Relaxed structures: Zr3NbN4

In Zr3NbN4, every Zr atom was replaced by Ti, Mo or Hf. Each began in the structure of Zr3NbN4, and the atoms and the lattice relaxed within its symmetry.

Ti3NbN4 (Cmmm), held on the lattice of Zr3NbN4, relaxed in PBEsol:
{"group": "Cmmm", "cell": {"a": 6.381, "b": 9.012, "c": 3.184}, "sites": [["N", "4g", 0.2447, 0, 0], ["N", "4j", 0, 0.2479, 0.5], ["Nb", "2c", 0, 0.5, 0.5], ["Ti", "2d", 0, 0, 0.5], ["Ti", "4e", 0.25, 0.25, 0]]}
